Relaxed structures from a DFT study of interstitial Na in TiO2 (P42/mnm)

They can include metastable forms and reference structures, such as a clean host or a free molecule. Learned potentials proposed many of the starting structures, and made any amorphous part.

A periodic cell (NaO52Ti26, charge +1), relaxed in r2SCAN:
79
Lattice="9.1927 0 -2.9531 0 4.5963 -8.8593 4.5963 9.1927 0" pbc="T T T"
O 8.318 5.579 -10.363
O 10.058 8.332 -10.388
Ti 11.696 11.505 -10.399
Ti 6.856 6.912 -10.32
O 9.993 12.753 -10.287
O 8.405 10.325 -10.217
Na 4.288 5.22 -8.865
O 1.437 5.985 -8.867
O 6.154 6.066 -8.865
O 3.213 7.737 -8.864
O 7.781 7.887 -8.858
Ti 4.541 9.15 -8.915
O 5.965 10.55 -8.87
O 10.681 10.556 -8.865
Ti 9.249 11.799 -8.865
O 7.56 12.493 -8.864
O 12.371 12.459 -8.862
Ti 9.192 4.719 -8.821
O 10.483 6.119 -8.817
Ti 9.246 8.973 -8.828
O 8.423 10.311 -7.522
O 5.404 3.555 -7.43
O 0.825 3.72 -7.363
Ti 2.274 6.913 -7.369
Ti 6.872 6.865 -7.38
O 5.453 8.265 -7.382
O 3.732 10.115 -7.4
O 12.908 10.132 -7.398
Ti 6.684 11.508 -7.36
O 8.303 5.55 -7.34
O 10.068 8.311 -7.317
Ti 11.705 11.542 -7.314
O 3.545 5.629 -7.017
Ti 4.587 4.608 -5.957
O 3.136 3.209 -5.927
O 7.795 3.275 -5.864
Ti 9.26 4.626 -5.89
O 6.022 5.965 -5.911
O 10.612 6.019 -5.906
O 3.113 7.92 -5.879
O 7.754 7.901 -5.916
Ti 4.634 9.111 -5.915
Ti 9.217 9.331 -5.891
O 5.976 10.575 -5.904
O 10.642 10.629 -5.893
O 0.861 3.744 -4.454
Ti 6.961 6.974 -4.48
O 10.064 8.336 -4.473
O 8.282 10.15 -4.457
O 8.302 0.969 -4.421
Ti 2.332 2.349 -4.449
Ti 6.833 2.365 -4.367
O 5.435 3.68 -4.407
O 10.064 3.776 -4.384
O 3.696 5.547 -4.422
O 8.321 5.589 -4.441
Ti 2.374 6.93 -4.407
Ti 11.4 6.951 -4.437
O 5.461 8.293 -4.422
Ti 9.155 0.107 -2.953
O 1.291 1.487 -2.994
O 3.088 3.324 -2.997
Ti 4.529 4.619 -2.972
O 5.988 5.974 -2.982
O 10.625 6.041 -2.953
O 3.176 7.847 -2.95
O 7.743 7.811 -2.957
O 12.38 7.87 -2.979
O 6.031 1.378 -2.941
O 7.761 3.327 -2.947
Ti 9.127 4.711 -2.931
Ti 9.137 9.196 -2.9
Ti 4.583 9.254 -2.945
O 3.555 1.061 -1.852
Ti 2.215 2.323 -1.519
O 5.443 3.683 -1.498
O 3.689 5.524 -1.461
Ti 6.686 6.88 -1.538
O 5.439 8.316 -1.499

A periodic cell (NaO52Ti26, charge +1), relaxed in r2SCAN:
79
Lattice="9.1927 0 -2.9531 0 4.5963 -8.8593 4.5963 9.1927 0" pbc="T T T"
O 8.335 5.492 -10.382
O 10.081 8.305 -10.382
Ti 6.732 6.97 -10.328
O 8.303 10.146 -10.28
Ti 11.525 11.484 -10.251
O 10.107 12.879 -10.329
Ti 4.659 4.536 -8.859
Ti 9.146 4.71 -8.879
O 1.653 5.816 -8.865
O 10.6 6.021 -8.873
O 3.194 7.833 -8.855
O 7.79 7.793 -8.882
Ti 9.245 9.096 -8.918
O 5.98 10.624 -8.856
O 7.779 12.428 -8.853
O 6 5.989 -8.841
Ti 4.597 9.258 -8.801
O 10.611 10.581 -8.845
O 12.371 12.425 -8.838
Ti 4.668 13.527 -8.813
O 5.496 3.688 -7.368
O 3.766 5.527 -7.369
O 8.304 5.519 -7.367
Ti 2.461 6.892 -7.372
Ti 6.944 6.88 -7.379
Ti 11.443 6.911 -7.387
O 5.496 8.314 -7.385
O 10.077 8.291 -7.379
O 3.699 10.112 -7.352
O 8.297 10.099 -7.399
O 12.906 10.123 -7.377
Ti 6.974 11.478 -7.358
Ti 11.5 11.479 -7.356
O 0.893 3.649 -7.309
O 3.196 3.214 -5.903
O 7.784 3.204 -5.884
Ti 9.234 4.502 -5.866
Ti 4.598 4.624 -5.897
O 6.003 6.007 -5.898
O 10.621 5.994 -5.906
O 3.218 7.815 -5.889
O 7.768 7.831 -5.911
Ti 4.674 9.186 -5.866
Ti 9.138 9.246 -5.912
O 6.027 10.582 -5.892
O 10.577 10.596 -5.91
O 8.305 5.57 -4.484
Ti 11.495 6.948 -4.485
O 8.324 0.935 -4.367
Ti 2.262 2.349 -4.412
Ti 6.771 2.367 -4.395
O 0.897 3.705 -4.427
O 5.42 3.695 -4.44
O 10.043 3.716 -4.358
O 3.698 5.53 -4.43
Ti 6.834 6.942 -4.431
O 5.497 8.312 -4.402
O 10.092 8.3 -4.447
O 8.299 10.098 -4.413
O 3.19 3.228 -2.955
Ti 9.163 4.898 -2.982
O 3.177 7.839 -2.957
Ti 9.201 9.145 -2.986
O 1.407 1.426 -2.924
O 6 1.38 -2.948
Na 9.192 2.317 -2.906
O 7.525 3.39 -2.945
Ti 4.514 4.664 -2.936
O 6.009 5.979 -2.948
O 10.58 6.066 -2.945
O 7.81 7.785 -2.942
O 12.414 7.764 -2.948
Ti 4.531 9.314 -2.885
O 3.786 0.925 -1.499
Ti 2.435 2.211 -1.45
O 3.687 5.534 -1.468
Ti 6.886 6.894 -1.476
O 5.482 8.265 -1.525
O 5.408 3.697 -1.44

A periodic cell (NaO128Ti64, charge +1), relaxed in r2SCAN:
193
Lattice="-9.1927 -9.1927 0 9.1927 -9.1927 0 0 -9.1927 11.8124" pbc="T T T"
O 1.387 -16.975 -0.001
O 3.186 -15.16 0
Ti 0.023 -14.07 0.01
O -3.217 -12.405 -0.001
Na -0.001 -11.489 0.028
O -6.009 -10.583 0.001
O 3.212 -10.581 -0.001
O 7.792 -10.591 0
Ti 4.603 -9.173 0.002
O -3.191 -7.825 -0.001
O 5.984 -7.801 0.002
O 1.399 -7.737 0
O -1.392 -6.011 0.001
O 3.206 -5.989 0.001
Ti -4.575 -4.62 0.007
Ti 0.005 -4.608 0.004
O -3.188 -3.21 0.001
O 1.396 -3.202 0.002
O -0.878 -12.894 1.416
O 0.884 -10.095 1.42
O -0.908 -17.487 1.482
Ti -2.331 -16.117 1.515
Ti 2.319 -16.104 1.485
O -3.701 -14.697 1.476
O 0.881 -14.74 1.527
O -5.499 -12.884 1.478
O 3.78 -12.876 1.51
Ti -6.904 -11.49 1.478
Ti 2.434 -11.539 1.483
Ti 6.9 -11.493 1.476
Ti -2.437 -11.43 1.48
O -8.299 -10.092 1.471
O -3.786 -10.111 1.51
O 5.495 -10.1 1.478
O -5.505 -8.278 1.464
O 3.697 -8.288 1.477
O -0.886 -8.25 1.522
Ti -2.316 -6.891 1.485
Ti 2.334 -6.86 1.517
O -3.695 -5.514 1.466
O 0.905 -5.497 1.484
O -0.899 -3.7 1.473
O -1.421 -15.177 2.948
O 3.206 -15.189 2.949
Ti -4.599 -13.774 2.948
Ti -0.057 -13.704 2.928
O 1.404 -12.386 2.928
O -1.407 -10.6 2.926
Ti 0.057 -9.277 2.92
O 1.416 -7.805 2.947
Ti 0.006 -18.392 2.951
O -3.201 -16.995 2.964
O 1.409 -16.999 2.957
Ti 4.641 -13.817 2.998
O -7.799 -12.391 2.955
O -3.212 -12.393 2.963
O 6.017 -12.409 2.961
O -6.023 -10.575 2.962
O 3.21 -10.594 2.964
O 7.795 -10.592 2.954
Ti -4.644 -9.166 3.001
Ti 4.603 -9.204 2.952
O -3.211 -7.797 2.95
O -1.413 -5.988 2.957
O 3.198 -5.988 2.966
Ti -0.011 -4.592 2.957
O 0.888 -19.29 4.439
O -0.899 -17.482 4.429
Ti -2.284 -16.066 4.442
Ti 2.264 -16.045 4.422
O -3.701 -14.691 4.427
O 0.892 -14.68 4.418
O -5.501 -12.888 4.426
O -0.907 -12.879 4.432
O 3.703 -12.9 4.423
O 8.299 -12.887 4.439
Ti -6.908 -11.482 4.431
Ti -2.305 -11.473 4.44
Ti 2.297 -11.516 4.441
Ti 6.904 -11.503 4.429
O -3.708 -10.085 4.422
O 0.903 -10.106 4.431
O 5.497 -10.096 4.426
O -0.897 -8.305 4.42
O 3.695 -8.294 4.426
Ti -2.268 -6.938 4.423
Ti 2.278 -6.918 4.442
O 0.894 -5.502 4.43
O 3.685 -17.479 4.453
O 5.504 -14.699 4.452
O -1.406 -19.779 5.913
Ti -0.022 -18.373 5.908
Ti 4.596 -18.38 5.929
O -3.192 -16.993 5.903
O 1.388 -16.986 5.903
O -6.005 -15.185 5.903
O -1.393 -15.193 5.909
O 3.188 -15.186 5.91
Ti -9.174 -13.805 5.915
Ti -4.6 -13.796 5.884
Ti 0.015 -13.809 5.906
Ti 4.591 -13.798 5.925
O -7.793 -12.399 5.913
O -3.201 -12.387 5.9
O 1.4 -12.4 5.9
O 5.991 -12.387 5.912
O -5.995 -10.598 5.913
O -1.405 -10.585 5.9
O 3.196 -10.599 5.9
Ti -0.02 -9.178 5.899
Ti 4.592 -9.188 5.886
O -3.192 -7.8 5.911
O 1.389 -7.792 5.909
O -1.393 -6 5.905
O -0.908 -22.071 7.382
Ti -2.312 -20.668 7.375
Ti 2.306 -20.701 7.379
O -3.709 -19.278 7.389
O 0.903 -19.299 7.382
O -5.508 -17.479 7.361
O -0.896 -17.498 7.396
O 3.696 -17.488 7.386
Ti -2.271 -16.135 7.392
Ti 2.279 -16.113 7.37
Ti 6.906 -16.07 7.372
Ti -6.925 -16.042 7.391
O -8.301 -14.68 7.395
O -3.689 -14.7 7.36
O 0.894 -14.696 7.384
O 5.492 -14.691 7.386
O -5.488 -12.9 7.39
O -0.893 -12.887 7.374
O 3.691 -12.888 7.386
Ti -2.291 -11.504 7.385
Ti 2.287 -11.479 7.386
O -3.696 -10.098 7.388
O 0.888 -10.098 7.374
O -0.898 -8.289 7.384
Ti -4.643 -18.359 8.815
O 5.991 -16.997 8.847
O 3.197 -15.181 8.846
Ti -4.555 -13.822 8.813
Ti -0.068 -22.901 8.893
O -3.211 -21.585 8.851
O 1.404 -21.581 8.883
O -1.41 -19.789 8.881
O 3.205 -19.786 8.853
Ti 0.055 -18.473 8.885
Ti 4.589 -18.41 8.867
O -7.784 -16.998 8.857
O -3.211 -16.99 8.863
O 1.419 -17.001 8.868
O -5.987 -15.189 8.864
O -1.413 -15.179 8.856
O 7.771 -15.175 8.868
Ti -0.011 -13.785 8.862
Ti 4.598 -13.77 8.862
O -3.175 -12.41 8.852
O 1.393 -12.392 8.859
O -1.398 -10.594 8.859
O 3.17 -10.577 8.852
Ti 0.002 -9.204 8.857
O 0.879 -23.93 10.289
O 3.781 -22.069 10.303
Ti 2.417 -20.764 10.341
Ti -2.418 -20.624 10.341
O -3.786 -19.302 10.301
O 5.494 -19.293 10.336
O -5.503 -17.471 10.348
O 3.699 -17.479 10.338
O 8.283 -17.488 10.33
O -0.884 -17.437 10.286
Ti -6.887 -16.103 10.328
Ti -2.319 -16.073 10.329
Ti 6.854 -16.127 10.297
Ti 2.336 -16.05 10.294
O -3.692 -14.707 10.348
O 0.905 -14.689 10.331
O 5.49 -14.698 10.337
O -0.899 -12.893 10.342
O 3.692 -12.885 10.335
Ti -2.296 -11.498 10.34
Ti 2.286 -11.493 10.339
O 0.894 -10.093 10.341
O -0.876 -22.069 10.399
O 0.865 -19.291 10.405
O -1.402 -24.437 11.811
O 1.651 -21.773 11.811
O -1.66 -19.601 11.811
Ti -4.625 -18.372 11.805
Ti 9.182 -18.378 11.81
Ti -0.018 -18.103 11.801
Ti 4.585 -13.811 11.811

A periodic cell (NaO52Ti26, charge +1), relaxed in r2SCAN:
79
Lattice="9.1927 0 -2.9531 0 4.5963 -8.8593 4.5963 9.1927 0" pbc="T T T"
O 8.277 5.537 -10.378
Ti 6.794 6.902 -10.357
O 10.111 8.31 -10.363
Ti 11.216 11.485 -10.357
O 8.279 10.075 -10.318
O 10.03 12.901 -10.349
Ti 9.143 4.866 -8.856
O 1.388 6.027 -8.883
O 3.204 7.776 -8.879
O 7.815 7.776 -8.858
Ti 9.23 9.113 -8.881
O 7.824 12.394 -8.907
O 7.606 3.346 -8.849
Ti 4.601 4.671 -8.827
O 6.001 5.991 -8.85
O 10.555 6.074 -8.844
Ti 4.535 9.265 -8.802
O 10.57 10.581 -8.835
O 5.96 10.659 -8.774
Ti 4.647 13.751 -8.818
Ti 2.296 6.898 -7.451
O 12.95 10.134 -7.472
O 5.442 3.697 -7.363
O 0.997 3.875 -7.379
O 3.671 5.498 -7.379
Ti 6.944 6.97 -7.355
O 5.504 8.28 -7.41
O 10.105 8.275 -7.373
O 3.572 9.941 -7.38
O 8.372 10.092 -7.4
Ti 7.177 11.489 -7.407
Ti 11.52 11.558 -7.422
O 8.305 5.548 -7.324
Na 4.593 11.495 -6.579
O 3.218 3.217 -5.878
O 7.796 3.195 -5.911
Ti 9.264 4.519 -5.924
Ti 4.656 4.634 -5.875
O 5.983 6.026 -5.909
O 10.62 5.966 -5.886
O 3.219 7.723 -5.895
O 7.79 7.824 -5.887
Ti 4.605 8.933 -5.855
Ti 9.304 9.169 -5.88
O 6.187 10.467 -5.909
O 10.605 10.586 -5.906
Ti 2.282 2.259 -4.496
O 0.839 3.665 -4.518
O 8.282 5.48 -4.457
Ti 6.896 2.258 -4.439
O 5.503 3.71 -4.429
O 10.085 3.695 -4.427
O 3.7 5.5 -4.414
Ti 2.32 6.837 -4.36
Ti 6.937 6.851 -4.407
Ti 11.553 6.933 -4.394
O 5.479 8.246 -4.371
O 10.109 8.298 -4.405
O 8.327 10.106 -4.425
O 12.875 10.098 -4.431
O 1.391 1.405 -2.959
O 3.193 3.216 -2.955
O 7.774 3.204 -2.957
Ti 9.086 4.591 -2.955
O 10.531 6.016 -2.997
Ti 9.086 9.211 -2.958
O 5.976 1.409 -2.95
Ti 4.585 4.537 -2.936
O 6.008 5.976 -2.942
O 12.417 7.738 -2.871
O 3.173 7.827 -2.947
O 7.777 7.789 -2.944
Ti 4.572 9.283 -2.948
O 3.681 0.921 -1.476
Ti 2.294 2.328 -1.505
O 5.496 3.71 -1.462
O 3.709 5.515 -1.472
Ti 6.805 6.875 -1.459
O 5.479 8.298 -1.491

A periodic cell (NaO52Ti26, charge +1), relaxed in HSE06:
79
Lattice="9.1927 0 -2.9531 0 4.5963 -8.8593 4.5963 9.1927 0" pbc="T T T"
O 8.352 5.473 -10.371
O 10.065 8.319 -10.37
Ti 6.689 6.995 -10.331
O 8.305 10.14 -10.293
O 10.106 12.884 -10.331
Ti 11.526 11.481 -10.225
Ti 4.682 4.509 -8.862
Ti 9.154 4.725 -8.89
O 1.676 5.858 -8.86
O 10.615 6.023 -8.874
O 3.207 7.83 -8.851
O 7.772 7.788 -8.887
Ti 9.237 9.079 -8.93
O 5.993 10.625 -8.857
O 5.995 5.998 -8.84
Ti 4.604 9.271 -8.787
O 10.618 10.592 -8.844
O 7.787 12.414 -8.85
O 12.371 12.403 -8.836
Ti 4.636 13.485 -8.807
O 5.496 3.697 -7.366
O 3.776 5.513 -7.365
O 8.305 5.514 -7.389
Ti 2.493 6.872 -7.387
Ti 6.957 6.868 -7.382
Ti 11.438 6.929 -7.401
O 5.489 8.332 -7.378
O 10.07 8.297 -7.394
O 3.705 10.107 -7.354
O 8.292 10.096 -7.385
O 12.915 10.115 -7.36
Ti 6.987 11.474 -7.353
O 0.893 3.654 -7.321
Ti 11.508 11.464 -7.342
O 3.19 3.211 -5.902
O 7.77 3.2 -5.878
Ti 9.222 4.485 -5.857
Ti 4.604 4.622 -5.895
O 6.008 6.01 -5.898
O 10.622 6.014 -5.912
O 3.215 7.809 -5.889
O 7.768 7.813 -5.919
Ti 4.682 9.183 -5.867
Ti 9.127 9.249 -5.917
O 6.024 10.599 -5.882
O 10.579 10.599 -5.913
O 8.309 5.567 -4.475
Ti 11.488 6.949 -4.517
O 8.336 0.919 -4.375
Ti 2.247 2.363 -4.409
Ti 6.736 2.381 -4.381
O 0.894 3.709 -4.406
O 5.413 3.705 -4.439
O 10.027 3.74 -4.368
O 3.701 5.523 -4.432
Ti 6.82 6.946 -4.435
O 5.5 8.316 -4.414
O 10.088 8.306 -4.448
O 8.305 10.08 -4.421
O 3.195 3.222 -2.958
Ti 9.187 4.942 -2.99
O 3.176 7.829 -2.954
Ti 9.193 9.133 -3.006
O 1.424 1.429 -2.918
O 5.986 1.383 -2.947
Na 9.194 2.319 -2.908
O 7.506 3.353 -2.948
Ti 4.489 4.688 -2.934
O 6.005 5.996 -2.949
O 10.588 6.075 -2.946
O 7.798 7.784 -2.943
O 12.407 7.754 -2.947
Ti 4.54 9.333 -2.868
O 3.792 0.906 -1.499
O 3.686 5.53 -1.468
Ti 6.885 6.892 -1.475
O 5.486 8.272 -1.508
Ti 2.473 2.189 -1.446
O 5.402 3.712 -1.442

A periodic cell (NaO52Ti26, net moment 1 μB), relaxed in HSE06:
79
Lattice="9.1927 0 -2.9531 0 4.5963 -8.8593 4.5963 9.1927 0" pbc="T T T"
O 8.371 5.507 -10.393
Ti 6.741 7.016 -10.382
O 10.042 8.284 -10.388
O 8.3 10.131 -10.292
O 10.093 12.885 -10.323
Ti 11.523 11.474 -10.192
Ti 4.704 4.545 -8.852
Ti 9.134 4.717 -8.89
O 1.678 5.874 -8.853
O 10.621 6.03 -8.866
O 7.766 7.782 -8.868
Ti 9.259 9.091 -8.92
O 10.577 10.545 -8.906
O 12.404 12.457 -8.902
O 5.995 5.987 -8.829
O 3.21 7.837 -8.839
Ti 4.61 9.275 -8.79
O 5.995 10.625 -8.848
O 7.787 12.411 -8.845
Ti 4.612 13.48 -8.815
O 5.485 3.7 -7.358
O 3.767 5.516 -7.354
O 8.305 5.509 -7.381
Ti 2.436 6.845 -7.404
Ti 6.941 6.875 -7.404
Ti 11.457 6.929 -7.397
O 5.491 8.323 -7.372
O 10.067 8.297 -7.386
O 8.292 10.092 -7.384
O 12.931 10.104 -7.354
Ti 6.97 11.481 -7.362
Ti 11.511 11.48 -7.363
O 0.905 3.67 -7.329
O 3.717 10.102 -7.349
O 3.189 3.206 -5.892
Ti 9.212 4.479 -5.859
Ti 4.595 4.619 -5.891
O 6.001 6.002 -5.885
O 10.624 6.021 -5.911
O 3.214 7.816 -5.887
O 7.763 7.799 -5.911
Ti 4.647 9.159 -5.865
Ti 9.114 9.249 -5.916
O 6.023 10.598 -5.882
O 7.808 3.214 -5.786
O 10.538 10.557 -5.838
Ti 6.72 2.353 -4.469
O 8.315 5.571 -4.461
Ti 11.471 6.94 -4.511
O 8.324 0.889 -4.38
Ti 2.234 2.341 -4.421
O 0.887 3.707 -4.409
O 5.418 3.71 -4.43
O 10.069 3.765 -4.369
O 3.699 5.525 -4.423
Ti 6.833 6.936 -4.449
O 5.506 8.313 -4.41
O 10.076 8.289 -4.433
O 8.28 10.066 -4.404
Na 9.19 2.316 -3.033
O 3.202 3.221 -2.961
Ti 9.195 4.937 -2.978
Ti 9.219 9.153 -2.993
O 1.42 1.441 -2.901
O 5.988 1.378 -2.938
O 7.516 3.361 -2.909
Ti 4.529 4.698 -2.927
O 6.002 5.994 -2.942
O 10.591 6.071 -2.947
O 12.408 7.75 -2.95
O 3.182 7.825 -2.95
O 7.798 7.782 -2.932
Ti 4.556 9.322 -2.879
O 3.788 0.913 -1.489
Ti 2.509 2.242 -1.462
O 3.689 5.528 -1.466
Ti 6.916 6.918 -1.476
O 5.493 8.272 -1.502
O 5.398 3.711 -1.433

A periodic cell (NaO52Ti26, charge +1), relaxed in DD-RSH-CAM:
79
Lattice="9.1927 0 -2.9531 0 4.5963 -8.8593 4.5963 9.1927 0" pbc="T T T"
O 8.368 5.461 -10.377
O 10.052 8.329 -10.377
Ti 6.69 6.996 -10.333
O 8.305 10.142 -10.306
O 10.101 12.885 -10.322
Ti 11.52 11.485 -10.227
Ti 4.672 4.516 -8.858
Ti 9.175 4.712 -8.89
O 1.674 5.889 -8.854
O 10.616 6.024 -8.872
O 7.767 7.785 -8.889
Ti 9.218 9.091 -8.928
O 5.993 10.628 -8.856
O 5.992 5.999 -8.842
O 3.216 7.827 -8.845
Ti 4.599 9.27 -8.791
O 10.62 10.594 -8.845
O 7.792 12.404 -8.845
O 12.369 12.4 -8.84
Ti 4.61 13.487 -8.814
O 5.49 3.699 -7.369
O 3.774 5.512 -7.357
O 8.308 5.508 -7.395
Ti 2.485 6.863 -7.388
Ti 6.952 6.862 -7.382
Ti 11.446 6.939 -7.405
O 5.483 8.338 -7.375
O 10.064 8.299 -7.405
O 3.706 10.11 -7.357
O 8.294 10.091 -7.38
Ti 6.977 11.468 -7.354
O 12.919 10.114 -7.348
Ti 11.51 11.463 -7.342
O 5.489 12.846 -7.336
O 3.188 3.204 -5.898
O 7.771 3.198 -5.877
Ti 9.202 4.498 -5.856
Ti 4.605 4.618 -5.894
O 6.007 6.014 -5.898
O 10.622 6.017 -5.913
O 3.218 7.805 -5.89
O 7.765 7.81 -5.921
Ti 4.668 9.189 -5.87
Ti 9.134 9.237 -5.92
O 6.024 10.602 -5.876
O 10.574 10.601 -5.915
O 8.308 5.569 -4.462
Ti 11.485 6.94 -4.52
O 8.348 0.906 -4.371
Ti 2.247 2.367 -4.407
Ti 6.737 2.375 -4.39
O 0.89 3.713 -4.397
O 5.42 3.704 -4.44
O 10.015 3.755 -4.365
O 3.705 5.518 -4.427
Ti 6.825 6.95 -4.436
O 5.5 8.323 -4.419
O 10.086 8.306 -4.443
O 8.31 10.075 -4.423
O 5.978 1.388 -2.951
O 3.201 3.221 -2.954
Ti 9.209 4.94 -2.986
O 6.003 6.009 -2.95
O 3.175 7.828 -2.952
Ti 9.196 9.14 -3.002
O 1.429 1.432 -2.911
Na 9.194 2.318 -2.915
O 7.51 3.323 -2.949
Ti 4.505 4.685 -2.937
O 10.587 6.083 -2.948
O 12.407 7.744 -2.946
O 7.799 7.782 -2.944
Ti 4.562 9.321 -2.87
O 3.786 0.902 -1.497
O 3.692 5.53 -1.476
Ti 6.888 6.896 -1.473
O 5.488 8.271 -1.496
Ti 2.481 2.197 -1.449
O 5.406 3.717 -1.439

A periodic cell (NaO52Ti26, net moment 1 μB), relaxed in DD-RSH-CAM:
79
Lattice="9.1927 0 -2.9531 0 4.5963 -8.8593 4.5963 9.1927 0" pbc="T T T"
O 8.38 5.493 -10.394
Ti 6.743 7.008 -10.363
O 10.036 8.296 -10.387
O 8.298 10.133 -10.306
O 10.089 12.889 -10.318
Ti 11.518 11.478 -10.218
Ti 4.685 4.553 -8.852
Ti 9.142 4.692 -8.89
O 1.678 5.898 -8.852
O 10.621 6.028 -8.864
O 7.764 7.783 -8.87
Ti 9.252 9.114 -8.918
O 10.583 10.547 -8.937
O 12.402 12.451 -8.933
O 5.992 5.99 -8.831
O 3.217 7.83 -8.838
Ti 4.609 9.265 -8.794
O 5.997 10.622 -8.847
O 7.789 12.401 -8.845
Ti 4.599 13.492 -8.824
O 5.471 3.717 -7.365
O 3.759 5.518 -7.352
O 8.301 5.498 -7.388
Ti 2.429 6.851 -7.393
Ti 6.943 6.879 -7.4
Ti 11.456 6.927 -7.401
O 5.49 8.327 -7.372
O 10.07 8.305 -7.395
O 3.719 10.103 -7.351
O 8.301 10.094 -7.379
O 12.944 10.092 -7.35
Ti 6.965 11.475 -7.363
Ti 11.507 11.479 -7.359
O 0.908 3.667 -7.345
O 3.186 3.202 -5.891
Ti 9.19 4.487 -5.86
Ti 4.592 4.623 -5.895
O 6.004 6.006 -5.889
O 10.625 6.025 -5.914
O 3.218 7.815 -5.886
O 7.764 7.798 -5.914
Ti 4.645 9.168 -5.862
Ti 9.137 9.245 -5.912
O 6.028 10.603 -5.879
O 7.804 3.216 -5.763
O 10.533 10.566 -5.809
Ti 11.474 6.934 -4.516
Ti 2.242 2.343 -4.414
Ti 6.72 2.36 -4.441
O 0.88 3.703 -4.404
O 5.417 3.715 -4.432
O 10.053 3.769 -4.367
O 3.703 5.522 -4.42
O 8.314 5.57 -4.449
Ti 6.841 6.942 -4.449
O 5.511 8.312 -4.413
O 10.077 8.291 -4.425
O 8.286 10.064 -4.406
O 12.937 10.072 -4.378
Na 9.19 2.315 -3.025
O 3.204 3.22 -2.955
Ti 9.211 4.923 -2.976
O 10.589 6.076 -2.954
O 12.409 7.743 -2.957
O 3.177 7.824 -2.95
Ti 9.212 9.155 -2.985
O 1.424 1.44 -2.901
O 5.978 1.381 -2.931
O 7.517 3.336 -2.91
Ti 4.536 4.696 -2.929
O 6.002 6.003 -2.946
O 7.796 7.778 -2.932
Ti 4.571 9.308 -2.885
O 3.78 0.915 -1.49
Ti 2.501 2.245 -1.462
O 3.695 5.524 -1.468
Ti 6.911 6.912 -1.473
O 5.497 8.268 -1.492
O 5.408 3.713 -1.437
